Relaxed structures: V2MoGe6

Films of V2MoGe6 with (001) faces were cut to different thicknesses. Each has the bulk's composition, and bare surfaces. Indices refer to the conventional cell of the ordered crystal (C222). On the hexagonal axes of the simpler crystal in which V and Mo aren't told apart, (001) is of the type {0001}. The in-plane lattice was held at the bulk's, and all atoms relaxed.

V2MoGe6 (C222), relaxed in PBEsol:
{"group": "C222", "cell": {"a": 4.777, "b": 8.275, "c": 6.577}, "sites": [["Ge", "4g", 0, 0.3326, 0], ["Ge", "8l", 0.2469, 0.4159, 0.3364], ["Mo", "2a", 0, 0, 0], ["V", "4k", 0.25, 0.25, 0.6665]]}

The (001) surface of V2MoGe6 (C222), 6.6 Å film, spin-polarized, relaxed in PBEsol:
9
Lattice="4.7776 -0.0003 0 -2.389 4.1374 0 0 0 17.4257" pbc="T T F"
Ge 1.153 0.637 6.379
Ge 1.236 3.5 6.379
V -1.194 2.069 6.647
Mo 0 0 8.713
Ge 2.364 1.393 8.713
Ge 0.025 2.744 8.713
V 2.389 0 10.779
Ge -0.025 1.317 11.047
Ge 2.413 2.82 11.047

The (001) surface of V2MoGe6 (C222), 13.2 Å film, spin-polarized, relaxed in PBEsol:
18
Lattice="4.7776 -0.0003 0 -2.389 4.1374 0 0 0 24.0029" pbc="T T F"
Ge 1.128 0.634 6.347
Ge 1.26 3.503 6.347
V -1.194 2.069 6.656
Ge 2.348 1.35 8.672
Ge 0.041 2.787 8.672
Mo 0 0 8.759
V 2.389 0 10.909
Ge -0.002 1.409 10.917
Ge 2.39 2.728 10.917
Ge 1.221 0.703 13.086
V -1.194 2.069 13.093
Ge 1.168 3.434 13.086
Mo 0 0 15.243
Ge 2.393 1.429 15.331
Ge -0.004 2.708 15.331
V 2.389 0 17.347
Ge -0.015 1.294 17.656
Ge 2.404 2.843 17.656

The (001) surface of V2MoGe6 (C222), 19.7 Å film, spin-polarized, relaxed in PBEsol:
27
Lattice="4.7776 -0.0003 0 -2.389 4.1374 0 0 0 30.5802" pbc="T T F"
Ge 1.129 0.634 6.347
Ge 1.26 3.503 6.347
V -1.194 2.069 6.662
Ge 2.346 1.347 8.672
Ge 0.043 2.79 8.672
Mo 0 0 8.765
V 2.389 0 10.915
Ge -0.007 1.416 10.911
Ge 2.396 2.721 10.911
Ge 1.197 0.702 13.071
V -1.194 2.069 13.098
Ge 1.191 3.435 13.071
Mo 0 0 15.29
Ge 2.394 1.376 15.29
Ge -0.005 2.761 15.29
V 2.389 0 17.482
Ge 0.009 1.388 17.509
Ge 2.379 2.749 17.509
Ge 1.23 0.702 19.67
V -1.194 2.069 19.665
Ge 1.158 3.435 19.67
Mo 0 0 21.816
Ge 2.394 1.432 21.908
Ge -0.006 2.705 21.908
V 2.389 0 23.918
Ge -0.015 1.295 24.233
Ge 2.404 2.842 24.233
